Relaxed structures: TiVSi2

Biaxial strain was applied to TiVSi2 in the (010) plane. Positive strain is tensile. Indices refer to the conventional cell of the ordered crystal (Pmm2). The atoms and the rest of the lattice relaxed, so that the only stress is the imposed one.

TiVSi2 (Pmm2), relaxed in PBE (VASP):
{"group": "Pmm2", "cell": {"a": 3.441, "b": 7.514, "c": 8.561}, "sites": [["Si", "2g", 0, 0.2517, 0.2749], ["Si", "2g", 0, 0.2575, 0.7759], ["Si", "2h", 0.5, 0.2511, 0.5239], ["Si", "2h", 0.5, 0.258, 0.0235], ["Ti", "1a", 0, 0, 0.032], ["Ti", "1a", 0, 0, 0.5196], ["Ti", "1b", 0, 0.5, 0.523], ["Ti", "1c", 0.5, 0, 0.7785], ["V", "1b", 0, 0.5, 0.0317], ["V", "1c", 0.5, 0, 0.2724], ["V", "1d", 0.5, 0.5, 0.2712], ["V", "1d", 0.5, 0.5, 0.7813]]}

TiVSi2 (Pmm2), -1.2% biaxial strain in the (010) plane, relaxed in r2SCAN (VASP):
{"group": "Pmm2", "cell": {"a": 3.398, "b": 7.571, "c": 8.37}, "sites": [["Si", "2g", 0, 0.252, 0.2747], ["Si", "2g", 0, 0.2577, 0.7766], ["Si", "2h", 0.5, 0.2516, 0.5235], ["Si", "2h", 0.5, 0.258, 0.0247], ["Ti", "1a", 0, 0, 0.0317], ["Ti", "1a", 0, 0, 0.5189], ["Ti", "1b", 0, 0.5, 0.5228], ["Ti", "1c", 0.5, 0, 0.7783], ["V", "1b", 0, 0.5, 0.0314], ["V", "1c", 0.5, 0, 0.2718], ["V", "1d", 0.5, 0.5, 0.2707], ["V", "1d", 0.5, 0.5, 0.7816]]}

TiVSi2 (Pmm2), -1.2% biaxial strain in the (010) plane, relaxed in PBE (VASP):
{"group": "Pmm2", "cell": {"a": 3.4, "b": 7.608, "c": 8.458}, "sites": [["Si", "2g", 0, 0.2519, 0.2745], ["Si", "2g", 0, 0.2574, 0.7754], ["Si", "2h", 0.5, 0.2513, 0.5237], ["Si", "2h", 0.5, 0.2579, 0.0238], ["Ti", "1a", 0, 0, 0.0323], ["Ti", "1a", 0, 0, 0.5195], ["Ti", "1b", 0, 0.5, 0.5231], ["Ti", "1c", 0.5, 0, 0.7788], ["V", "1b", 0, 0.5, 0.0319], ["V", "1c", 0.5, 0, 0.2726], ["V", "1d", 0.5, 0.5, 0.2714], ["V", "1d", 0.5, 0.5, 0.7817]]}

TiVSi2 (Pmm2), +1.2% biaxial strain in the (010) plane, relaxed in r2SCAN (VASP):
{"group": "Pmm2", "cell": {"a": 3.48, "b": 7.388, "c": 8.573}, "sites": [["Si", "2g", 0, 0.2517, 0.2749], ["Si", "2g", 0, 0.258, 0.7777], ["Si", "2h", 0.5, 0.2512, 0.523], ["Si", "2h", 0.5, 0.2582, 0.0244], ["Ti", "1a", 0, 0, 0.031], ["Ti", "1a", 0, 0, 0.5192], ["Ti", "1b", 0, 0.5, 0.5233], ["Ti", "1c", 0.5, 0, 0.7777], ["V", "1b", 0, 0.5, 0.0313], ["V", "1c", 0.5, 0, 0.2713], ["V", "1d", 0.5, 0.5, 0.2708], ["V", "1d", 0.5, 0.5, 0.7812]]}

TiVSi2 (Pmm2), +1.2% biaxial strain in the (010) plane, relaxed in PBE (VASP):
{"group": "Pmm2", "cell": {"a": 3.482, "b": 7.423, "c": 8.663}, "sites": [["Si", "2g", 0, 0.2516, 0.2749], ["Si", "2g", 0, 0.2577, 0.7767], ["Si", "2h", 0.5, 0.251, 0.5241], ["Si", "2h", 0.5, 0.258, 0.0236], ["Ti", "1a", 0, 0, 0.0315], ["Ti", "1a", 0, 0, 0.5195], ["Ti", "1b", 0, 0.5, 0.5231], ["Ti", "1c", 0.5, 0, 0.7779], ["V", "1b", 0, 0.5, 0.0312], ["V", "1c", 0.5, 0, 0.2721], ["V", "1d", 0.5, 0.5, 0.2711], ["V", "1d", 0.5, 0.5, 0.781]]}

TiVSi2 (Pmm2), +2.4% biaxial strain in the (010) plane, relaxed in r2SCAN (VASP):
{"group": "Pmm2", "cell": {"a": 3.521, "b": 7.31, "c": 8.675}, "sites": [["Si", "2g", 0, 0.2517, 0.2747], ["Si", "2g", 0, 0.258, 0.779], ["Si", "2h", 0.5, 0.251, 0.5216], ["Si", "2h", 0.5, 0.258, 0.025], ["Ti", "1a", 0, 0, 0.0308], ["Ti", "1a", 0, 0, 0.5191], ["Ti", "1b", 0, 0.5, 0.5241], ["Ti", "1c", 0.5, 0, 0.777], ["V", "1b", 0, 0.5, 0.031], ["V", "1c", 0.5, 0, 0.2711], ["V", "1d", 0.5, 0.5, 0.2709], ["V", "1d", 0.5, 0.5, 0.7814]]}

TiVSi2 (Pmm2), +2.4% biaxial strain in the (010) plane, relaxed in PBE (VASP):
{"group": "Pmm2", "cell": {"a": 3.524, "b": 7.342, "c": 8.766}, "sites": [["Si", "2g", 0, 0.2516, 0.2747], ["Si", "2g", 0, 0.2577, 0.7772], ["Si", "2h", 0.5, 0.2509, 0.5232], ["Si", "2h", 0.5, 0.2578, 0.024], ["Ti", "1a", 0, 0, 0.0313], ["Ti", "1a", 0, 0, 0.5196], ["Ti", "1b", 0, 0.5, 0.5237], ["Ti", "1c", 0.5, 0, 0.7775], ["V", "1b", 0, 0.5, 0.0311], ["V", "1c", 0.5, 0, 0.272], ["V", "1d", 0.5, 0.5, 0.2711], ["V", "1d", 0.5, 0.5, 0.7814]]}

TiVSi2 (Pmm2), +2.4% biaxial strain in the (010) plane, other dimensions held, relaxed in r2SCAN (VASP):
{"group": "Pmm2", "cell": {"a": 3.521, "b": 7.477, "c": 8.675}, "sites": [["Si", "2g", 0, 0.2517, 0.2748], ["Si", "2g", 0, 0.2583, 0.7782], ["Si", "2h", 0.5, 0.2511, 0.5222], ["Si", "2h", 0.5, 0.2584, 0.0243], ["Ti", "1a", 0, 0, 0.0318], ["Ti", "1a", 0, 0, 0.5188], ["Ti", "1b", 0, 0.5, 0.5233], ["Ti", "1c", 0.5, 0, 0.7778], ["V", "1b", 0, 0.5, 0.0316], ["V", "1c", 0.5, 0, 0.2715], ["V", "1d", 0.5, 0.5, 0.2702], ["V", "1d", 0.5, 0.5, 0.7819]]}

TiVSi2 (Pmm2), +2.4% biaxial strain in the (010) plane, other dimensions held, relaxed in PBE (VASP):
{"group": "Pmm2", "cell": {"a": 3.524, "b": 7.514, "c": 8.766}, "sites": [["Si", "2g", 0, 0.2517, 0.2745], ["Si", "2g", 0, 0.2579, 0.7763], ["Si", "2h", 0.5, 0.251, 0.5226], ["Si", "2h", 0.5, 0.2583, 0.023], ["Ti", "1a", 0, 0, 0.0327], ["Ti", "1a", 0, 0, 0.5197], ["Ti", "1b", 0, 0.5, 0.5237], ["Ti", "1c", 0.5, 0, 0.7785], ["V", "1b", 0, 0.5, 0.0323], ["V", "1c", 0.5, 0, 0.2728], ["V", "1d", 0.5, 0.5, 0.2711], ["V", "1d", 0.5, 0.5, 0.7825]]}
